Relaxed structures: WTeSe

In a sheet of WTeSe, every W atom was replaced by Nb, Mo or Sn. Each began in the structure of WTeSe, and the atoms and the in-plane lattice relaxed within its symmetry.

A sheet of WTeSe, relaxed in PBEsol (GPAW):
6
Lattice="3.334 0 0 0 6.0531 0 0 0 16.9886" pbc="T T F"
Te 0 4.296 6.523
Se 1.667 1.303 7.347
W 1.667 3.663 8.532
W 0 5.9 8.719
Te 0 2.196 10.227
Se 1.667 5.265 10.484

A sheet of WTeSe, relaxed in PBE (VASP):
6
Lattice="3.3855 0 0 0 6.1208 0 0 0 16.9886" pbc="T T F"
Te 0 4.34 6.508
Se 1.693 1.311 7.347
W 1.693 3.711 8.53
W 0 5.961 8.721
Te 0 2.226 10.235
Se 1.693 5.328 10.492

A sheet of WTeSe, relaxed in r2SCAN (VASP):
6
Lattice="3.3926 0 0 0 6.1114 0 0 0 16.9886" pbc="T T F"
Te 0 4.322 6.523
Se 1.696 1.303 7.353
W 1.696 3.707 8.532
W 0 5.953 8.718
Te 0 2.228 10.232
Se 1.696 5.329 10.473

A sheet of NbTeSe, relaxed in PBEsol (GPAW):
6
Lattice="3.476 0 0 0 6.039 0 0 0 17.0281" pbc="T T F"
Te 0 4.271 6.735
Se 1.738 1.24 7.023
Nb 0 0.239 8.653
Nb 1.738 3.259 8.653
Se 1.738 5.277 10.283
Te 0 2.246 10.571

A sheet of NbTeSe, relaxed in PBE (CP2K):
6
Lattice="3.5814 0 0 0 6.1986 0 0 0 17.0281" pbc="T T F"
Te 0 4.38 6.728
Se 1.791 1.273 7.037
Nb 0 0.245 8.653
Nb 1.791 3.345 8.653
Se 1.791 5.416 10.269
Te 0 2.31 10.577

A sheet of MoTeSe, relaxed in PBEsol (GPAW):
6
Lattice="3.3112 0 0 0 6.0702 0 0 0 16.9772" pbc="T T F"
Te 0 4.32 6.53
Se 1.656 1.316 7.336
Mo 1.656 3.66 8.524
Mo 0 5.926 8.702
Te 0 2.196 10.214
Se 1.656 5.27 10.448

A sheet of MoTeSe, relaxed in PBE (CP2K):
6
Lattice="3.3851 0 0 0 6.1639 0 0 0 16.9772" pbc="T T F"
Te 0 4.379 6.495
Se 1.693 1.329 7.333
Mo 1.693 3.724 8.52
Mo 0 6.014 8.706
Te 0 2.238 10.241
Se 1.693 5.355 10.46

A sheet of SnTeSe, relaxed in PBEsol (GPAW):
6
Lattice="3.8676 0 0 0 6.8527 0 0 0 17.045" pbc="T T F"
Te 0 4.857 6.831
Se 1.934 1.423 7.124
Sn 0 0.271 8.662
Sn 1.934 3.698 8.662
Se 1.934 5.973 10.2
Te 0 2.539 10.493

A sheet of SnTeSe, relaxed in PBE (VASP):
6
Lattice="3.9594 0 0 0 6.9667 0 0 0 17.045" pbc="T T F"
Te 0 4.932 6.82
Se 1.98 1.446 7.119
Sn 0 0.276 8.662
Sn 1.98 3.759 8.662
Se 1.98 6.072 10.205
Te 0 2.587 10.504

A sheet of SnTeSe, relaxed in r2SCAN (VASP):
6
Lattice="3.9777 0 0 0 6.8863 0 0 0 17.045" pbc="T T F"
Te 0 4.863 6.858
Se 1.989 1.434 7.142
Sn 0 0.273 8.662
Sn 1.989 3.716 8.662
Se 1.989 5.997 10.182
Te 0 2.569 10.466

A sheet of SnTeSe, held on the lattice of WTeSe, relaxed in PBEsol (GPAW):
6
Lattice="3.3347 0 0 0 6.0527 0 0 0 16.9886" pbc="T T F"
Te 0 3.376 4.877
Sn 1.667 4.102 7.145
Se 1.667 1.347 7.795
Sn 0 0.581 9.672
Se 1.667 4.544 10.667
Te 0 2.618 11.676

A sheet of SnTeSe, held on the lattice of WTeSe, relaxed in PBE (CP2K):
6
Lattice="3.3946 0 0 0 6.1248 0 0 0 16.9886" pbc="T T F"
Te 0 3.334 4.667
Sn 1.697 4.083 6.966
Se 1.697 1.342 7.844
Sn 0 0.643 9.765
Se 1.697 4.642 10.77
Te 0 2.722 11.82
